Tetragonal HoY2O4I from first principles

This crystal was built from HoBi2O4I (P4/mmm) by replacing Bi by Y.

The geometry is from PBEsol (VASP, 520 eV cutoff) under symmetry constraints. Single-point runs followed with the hybrid HSE06 (VASP). Values from the machine-learned potential MACE-MPA-0 follow a separate relaxation.

Computing times, on virtual CPUs of a shared Intel Xeon server
Method | k-points | One run
PBEsol (VASP) | 10×10×4 | 8.8 min on 16 CPUs
r2SCAN (VASP) | 10×10×4 | 18 min on 16 CPUs
mBEEF (VASP) | 10×10×4 | 50 min on 4 CPUs
HSE06 (VASP) | 6×6×2 | 1.8 h on 16 CPUs
MACE-MPA-0 | n/a | under 1 s on 1 CPU
One run is the wall time to compute the 8-atom cell from scratch, at fixed geometry with those k-points, plus any analysis of its bands, orbitals and charges, which differs between methods.

A machine-learned potential finds that this structure, once disturbed, distorts and gains at least 15 meV per atom. Spin-orbit coupling is left out of the properties listed below, though the crystal holds I. The formation energy's elemental references include the I2 molecule. PBEsol: Without U the 4f levels lie too near the Fermi level. HSE06: An open 4f shell can settle in one of several states. The spins were started parallel, and another order may lie lower.

data_HoY2O4I
_symmetry_space_group_name_H-M 'P4/mmm'
_symmetry_Int_Tables_number 123
_cell_length_a 3.91
_cell_length_b 3.91
_cell_length_c 9.126
_cell_angle_alpha 90
_cell_angle_beta 90
_cell_angle_gamma 90
loop_
_atom_site_label
_atom_site_fract_x
_atom_site_fract_y
_atom_site_fract_z
O1 0 0.5 0.1489
I1 0 0 0.5
Ho1 0 0 0
Y1 0.5 0.5 0.2468

Y has 4 I at 3.60 and 4 O at 2.15 Å; Ho has 8 O at 2.38 Å.

Property | PBEsol | HSE06 | MACE-MPA-0
Band gap (eV) | 0.62 | 2.63 | n/a
Formation energy (eV/atom) | −3.240 | n/a | −3.291
Spin moment per atom (μB) | 0.50 | 0.50 | n/a
Volume per atom (Å³) | 17.44 | n/a | 18.17

In PBEsol the valence edge is mainly Ho f; the conduction edge is mainly Ho f.

At 0 K, MACE-MPA-0 finds almost no stiffness against one strain.